Relaxed structures: Ca3SiO

In Ca3SiO, one Ca atom in 18 (11-fold site) was replaced by K, Cr or Pt. All runs used one cell of 30 atoms, in which the atoms and the lattice relaxed.

Ca3SiO (Imma), relaxed in r2SCAN+rVV10:
{"group": "Imma", "cell": {"a": 6.616, "b": 9.358, "c": 6.636}, "sites": [["Ca", "4e", 0, 0.25, 0.0329], ["Ca", "8g", 0.25, 0.0167, 0.75], ["O", "4a", 0, 0, 0], ["Si", "4e", 0, 0.25, 0.5005]]}

Ca3SiO (Imma), relaxed in revPBE0:
{"group": "Imma", "cell": {"a": 6.684, "b": 9.458, "c": 6.708}, "sites": [["Ca", "4e", 0, 0.25, 0.9623], ["Ca", "8g", 0.25, 0.0192, 0.25], ["O", "4a", 0, 0, 0], ["Si", "4e", 0, 0.25, 0.4992]]}

K substituting for Ca (11-fold site) in Ca3SiO (Imma), 1 in 18, relaxed in r2SCAN:
{"group": "Imm2", "cell": {"a": 9.469, "b": 19.959, "c": 6.664}, "sites": [["Ca", "2b", 0, 0.5, 0.7773], ["Ca", "4d", 0, 0.1672, 0.7711], ["Ca", "4d", 0, 0.3351, 0.2289], ["Ca", "8e", 0.2354, 0.0827, 0.4974], ["Ca", "8e", 0.2399, 0.2503, 0.5008], ["Ca", "8e", 0.2404, 0.4179, 0.5011], ["K", "2a", 0, 0, 0.2293], ["O", "4c", 0.2349, 0.5, 0.751], ["O", "8e", 0.2491, 0.1658, 0.7499], ["Si", "2a", 0, 0, 0.7433], ["Si", "2b", 0, 0.5, 0.2527], ["Si", "4d", 0, 0.1729, 0.25], ["Si", "4d", 0, 0.3327, 0.7493]]}

K substituting for Ca (11-fold site) in Ca3SiO (Imma), 1 in 18, relaxed in PBEsol:
{"group": "Imm2", "cell": {"a": 9.396, "b": 19.798, "c": 6.611}, "sites": [["Ca", "2b", 0, 0.5, 0.7806], ["Ca", "4d", 0, 0.1671, 0.7736], ["Ca", "4d", 0, 0.335, 0.2264], ["Ca", "8e", 0.2341, 0.0827, 0.4973], ["Ca", "8e", 0.2387, 0.4179, 0.501], ["Ca", "8e", 0.2388, 0.2504, 0.501], ["K", "2a", 0, 0, 0.226], ["O", "4c", 0.235, 0.5, 0.7512], ["O", "8e", 0.2492, 0.1658, 0.7499], ["Si", "2a", 0, 0, 0.7425], ["Si", "2b", 0, 0.5, 0.2532], ["Si", "4d", 0, 0.1729, 0.2501], ["Si", "4d", 0, 0.3327, 0.7493]]}

K substituting for Ca (11-fold site) in Ca3SiO (Imma), 1 in 18, relaxed in r2SCAN+rVV10:
{"group": "Imm2", "cell": {"a": 9.439, "b": 19.897, "c": 6.642}, "sites": [["Ca", "2a", 0, 0, 0.2269], ["Ca", "4d", 0, 0.1648, 0.7677], ["Ca", "4d", 0, 0.3327, 0.2322], ["Ca", "8e", 0.2371, 0.4174, 0.5025], ["Ca", "8e", 0.2415, 0.2497, 0.4994], ["Ca", "8e", 0.2427, 0.0822, 0.4987], ["K", "2b", 0, 0.5, 0.7672], ["O", "4c", 0.2352, 0, 0.2491], ["O", "8e", 0.2491, 0.3342, 0.2501], ["Si", "2a", 0, 0, 0.748], ["Si", "2b", 0, 0.5, 0.2553], ["Si", "4d", 0, 0.1673, 0.2506], ["Si", "4d", 0, 0.3273, 0.7502]]}

K substituting for Ca (11-fold site) in Ca3SiO (Imma), 1 in 18, relaxed in HSE06:
{"group": "Imm2", "cell": {"a": 9.48, "b": 19.988, "c": 6.673}, "sites": [["Ca", "2a", 0, 0, 0.2246], ["Ca", "4d", 0, 0.1649, 0.7697], ["Ca", "4d", 0, 0.333, 0.2303], ["Ca", "8e", 0.2363, 0.4175, 0.5024], ["Ca", "8e", 0.2406, 0.2497, 0.4993], ["Ca", "8e", 0.2411, 0.0821, 0.4989], ["K", "2b", 0, 0.5, 0.7696], ["O", "4c", 0.2346, 0, 0.249], ["O", "8e", 0.2491, 0.3342, 0.2501], ["Si", "2a", 0, 0, 0.7478], ["Si", "2b", 0, 0.5, 0.2559], ["Si", "4d", 0, 0.1674, 0.2506], ["Si", "4d", 0, 0.3271, 0.7501]]}

Cr substituting for Ca (11-fold site) in Ca3SiO (Imma), 1 in 18, spin-polarized, relaxed in r2SCAN:
{"group": "Imm2", "cell": {"a": 9.221, "b": 19.87, "c": 6.66}, "sites": [["Ca", "2a", 0, 0, 0.219], ["Ca", "4d", 0, 0.1601, 0.7843], ["Ca", "4d", 0, 0.3284, 0.2126], ["Ca", "8e", 0.2185, 0.4181, 0.5005], ["Ca", "8e", 0.2324, 0.2509, 0.5038], ["Ca", "8e", 0.2464, 0.0829, 0.498], ["Cr", "2b", 0, 0.5, 0.7911], ["O", "4c", 0.2303, 0.5, 0.7517], ["O", "8e", 0.2479, 0.3334, 0.2513], ["Si", "2a", 0, 0, 0.7509], ["Si", "2b", 0, 0.5, 0.2225], ["Si", "4d", 0, 0.1651, 0.2517], ["Si", "4d", 0, 0.3334, 0.7508]]}

Cr substituting for Ca (11-fold site) in Ca3SiO (Imma), 1 in 18, spin-polarized, relaxed in PBEsol:
{"group": "Imm2", "cell": {"a": 9.133, "b": 19.691, "c": 6.609}, "sites": [["Ca", "2b", 0, 0.5, 0.7828], ["Ca", "4d", 0, 0.1716, 0.7889], ["Ca", "4d", 0, 0.3402, 0.2138], ["Ca", "8e", 0.2166, 0.0816, 0.5], ["Ca", "8e", 0.2316, 0.2487, 0.4944], ["Ca", "8e", 0.2459, 0.4171, 0.5028], ["Cr", "2a", 0, 0, 0.2043], ["O", "4c", 0.2296, 0, 0.2489], ["O", "8e", 0.2481, 0.1666, 0.7482], ["Si", "2a", 0, 0, 0.785], ["Si", "2b", 0, 0.5, 0.2498], ["Si", "4d", 0, 0.1656, 0.2484], ["Si", "4d", 0, 0.3349, 0.748]]}

Cr substituting for Ca (11-fold site) in Ca3SiO (Imma), 1 in 18, spin-polarized, relaxed in r2SCAN+rVV10:
{"group": "Imm2", "cell": {"a": 9.191, "b": 19.81, "c": 6.639}, "sites": [["Ca", "2b", 0, 0.5, 0.7798], ["Ca", "4d", 0, 0.1715, 0.786], ["Ca", "4d", 0, 0.3398, 0.217], ["Ca", "8e", 0.2192, 0.082, 0.4995], ["Ca", "8e", 0.2331, 0.2491, 0.4964], ["Ca", "8e", 0.2467, 0.4171, 0.502], ["Cr", "2a", 0, 0, 0.2101], ["O", "4c", 0.2306, 0, 0.2483], ["O", "8e", 0.2481, 0.1666, 0.7487], ["Si", "2a", 0, 0, 0.7768], ["Si", "2b", 0, 0.5, 0.2492], ["Si", "4d", 0, 0.1667, 0.2491], ["Si", "4d", 0, 0.335, 0.7484]]}

Cr substituting for Ca (11-fold site) in Ca3SiO (Imma), 1 in 18, spin-polarized, relaxed in HSE06:
{"group": "Imm2", "cell": {"a": 9.24, "b": 19.888, "c": 6.67}, "sites": [["Ca", "2b", 0, 0.5, 0.78], ["Ca", "4d", 0, 0.1714, 0.7861], ["Ca", "4d", 0, 0.3397, 0.2166], ["Ca", "8e", 0.2198, 0.0822, 0.4996], ["Ca", "8e", 0.2326, 0.2494, 0.4972], ["Ca", "8e", 0.2471, 0.4172, 0.5016], ["Cr", "2a", 0, 0, 0.2128], ["O", "4c", 0.228, 0, 0.2477], ["O", "8e", 0.2478, 0.1667, 0.749], ["Si", "2a", 0, 0, 0.7724], ["Si", "2b", 0, 0.5, 0.2486], ["Si", "4d", 0, 0.1663, 0.2493], ["Si", "4d", 0, 0.3353, 0.7487]]}

Cr substituting for Ca (11-fold site) in Ca3SiO (Imma), 1 in 18, spin-polarized, relaxed in revPBE0:
{"group": "Imm2", "cell": {"a": 9.312, "b": 19.975, "c": 6.717}, "sites": [["Ca", "2a", 0, 0, 0.2161], ["Ca", "4d", 0, 0.16, 0.7876], ["Ca", "4d", 0, 0.3288, 0.2098], ["Ca", "8e", 0.2177, 0.4179, 0.5], ["Ca", "8e", 0.2303, 0.2507, 0.5032], ["Ca", "8e", 0.2454, 0.0828, 0.4983], ["Cr", "2b", 0, 0.5, 0.7912], ["O", "4c", 0.2272, 0.5, 0.7528], ["O", "8e", 0.2479, 0.3332, 0.2509], ["Si", "2a", 0, 0, 0.7518], ["Si", "2b", 0, 0.5, 0.2272], ["Si", "4d", 0, 0.1649, 0.2515], ["Si", "4d", 0, 0.3348, 0.7502]]}

Pt substituting for Ca (11-fold site) in Ca3SiO (Imma), 1 in 18, relaxed in r2SCAN:
30
Lattice="0.1026 0 -6.6327 0 9.4775 0 10.0179 -4.7387 -3.4691" pbc="T T T"
Pt 8.742 -2.369 -8.999
Ca 8.547 0.328 -8.353
Ca 8.547 4.41 -8.353
Ca 6.802 -2.369 -6.925
Si 10.035 -2.369 -6.918
Si 3.612 2.369 -6.762
Si 3.556 7.108 -6.802
O 6.803 0.003 -6.709
O 6.803 4.735 -6.709
Ca 6.8 2.369 -6.481
Ca 1.675 0.38 -5.151
Ca 1.675 4.358 -5.151
Ca 5.032 -0.103 -5.137
Ca 5.032 4.842 -5.137
Ca 8.429 -0.301 -4.929
Ca 8.429 5.04 -4.929
Si 6.518 -2.369 -3.502
O 3.374 0.052 -3.445
Ca 3.63 2.369 -3.446
Si 6.713 2.369 -3.381
O 3.374 4.686 -3.445
Ca 3.209 7.108 -3.432
Si 0.144 7.108 -3.317
Ca 5.053 0.028 -1.775
Ca 1.665 0.22 -1.75
Ca 1.665 4.518 -1.75
Ca 5.053 4.71 -1.775
Ca 0.287 7.108 -0.189
O 0.093 4.907 -0.078
O 0.093 9.309 -0.078

Pt substituting for Ca (11-fold site) in Ca3SiO (Imma), 1 in 18, relaxed in PBEsol:
30
Lattice="0.0927 0 -6.5827 0 9.3845 0 9.9338 -4.6922 -3.4294" pbc="T T T"
Pt 8.699 -2.346 -8.928
Ca 8.461 0.325 -8.282
Ca 8.461 4.367 -8.282
Ca 6.745 -2.346 -6.876
Si 9.962 -2.346 -6.844
O 6.738 0.004 -6.653
Si 3.584 2.346 -6.704
O 6.738 4.688 -6.653
Si 3.505 7.038 -6.747
Ca 6.734 2.346 -6.419
Ca 4.986 -0.117 -5.092
Ca 1.651 0.37 -5.103
Ca 1.651 4.322 -5.103
Ca 4.986 4.809 -5.092
Ca 8.352 -0.305 -4.884
Ca 8.352 4.997 -4.884
Si 6.47 -2.346 -3.469
O 3.343 0.046 -3.411
Ca 3.595 2.346 -3.425
O 3.343 4.647 -3.411
Ca 3.173 7.038 -3.39
Si 6.654 2.346 -3.347
Si 0.135 7.038 -3.289
Ca 5.009 0.026 -1.756
Ca 5.009 4.666 -1.756
Ca 1.651 0.231 -1.73
Ca 1.651 4.461 -1.73
Ca 0.277 7.038 -0.191
O 0.087 4.85 -0.076
O 0.087 9.227 -0.076

Pt substituting for Ca (11-fold site) in Ca3SiO (Imma), 1 in 18, relaxed in r2SCAN+rVV10:
30
Lattice="0.0955 0 -6.6099 0 9.4426 0 9.9813 -4.7213 -3.4471" pbc="T T T"
Pt 8.72 -2.361 -8.971
Ca 8.509 0.325 -8.321
Ca 8.509 4.396 -8.321
Ca 6.777 -2.361 -6.898
Si 9.998 -2.361 -6.88
Si 3.532 7.082 -6.77
O 6.775 0.002 -6.683
Si 3.592 2.361 -6.734
O 6.775 4.719 -6.683
Ca 6.773 2.361 -6.458
Ca 5.012 -0.102 -5.114
Ca 1.665 0.371 -5.125
Ca 1.665 4.35 -5.125
Ca 5.012 4.823 -5.114
Ca 8.395 -0.297 -4.909
Ca 8.395 5.018 -4.909
Si 6.494 -2.361 -3.484
O 3.359 0.049 -3.427
Ca 3.611 2.361 -3.43
Si 6.69 2.361 -3.367
O 3.359 4.672 -3.427
Ca 3.195 7.082 -3.412
Si 0.138 7.082 -3.303
Ca 5.034 0.026 -1.765
Ca 5.034 4.695 -1.765
Ca 1.658 0.225 -1.736
Ca 1.658 4.496 -1.736
Ca 0.28 7.082 -0.187
O 0.088 4.884 -0.073
O 0.088 9.279 -0.073
